Crystal record: Sn5PbS2Se4 (C2/m)

Sn5PbS2Se4 was derived from Pb3SSe2 (Immm) by replacing 83.3% of the Pb by Sn in an ordered pattern.

How was it computed?
Structure relaxed by PBEsol in our DFT code. Relaxed separately: r2SCAN (VASP).

Computing times, on virtual CPUs of a shared AMD EPYC server
Method | k-points | One run
PBEsol (our DFT code) | 4×4×4 | 48 s on 1 CPU
r2SCAN (VASP) | 4×4×4 | not given
HISS (our DFT code) | 2×2×2 | 58 s on 1 CPU
HSE06 (PySCF) | 2×2×2 | not given
One run is the wall time to compute the 12-atom cell from scratch, at fixed geometry with those k-points, plus any analysis of its bands, orbitals and charges, which differs between methods.

The formation energy's elemental references include the S8 molecule.

Where are the atoms?
The crystal is monoclinic (C2/m). Its primitive cell in POSCAR format:
Sn5PbS2Se4
1.0
-2.0867 -2.9541 -6.2576
2.0867 2.9541 -6.2576
4.1738 -5.9085 0
S Se Sn Pb
2 4 5 1
Direct
0.7557 0.2443 0.7511
0.2443 0.7557 0.2489
0.0747 0.5823 0.7535
0.5823 0.0747 0.2465
0.4177 0.9253 0.7535
0.9253 0.4177 0.2465
0 0 0
0.1603 0.1603 0.5
0.6585 0.6585 0
0.3415 0.3415 0
0.8397 0.8397 0.5
0.5 0.5 0.5

Sn has 2 S at 2.88 to 2.91 and 4 Se at 2.96 to 2.99 Å; Pb has 2 S at 2.99 and 4 Se at 3.01 Å.

What does the calculation predict?
Formation energy (eV/atom): PBEsol gives −0.467, r2SCAN gives −0.444
Volume per atom (Å³): PBEsol gives 25.72, r2SCAN gives 26.64
Bulk modulus (GPa): PBEsol gives 56
Shear modulus (GPa): PBEsol gives 31
Debye temperature from elasticity (K): PBEsol gives 247

It has no band gap in PBEsol.

What is known of its stability?
The polar vibrations of monochalcogenides of Ge, Sn or Pb are sensitive to the pseudopotential, the basis and, with a narrow gap or none, the k-mesh. Under one functional, two programs can differ on them by tens of cm⁻¹, and even on whether the cell is stable, so a difference between methods needn't come from the functional. At 0 K, PBEsol finds it unstable, with imaginary vibration at the zone centre (down to 51i cm⁻¹).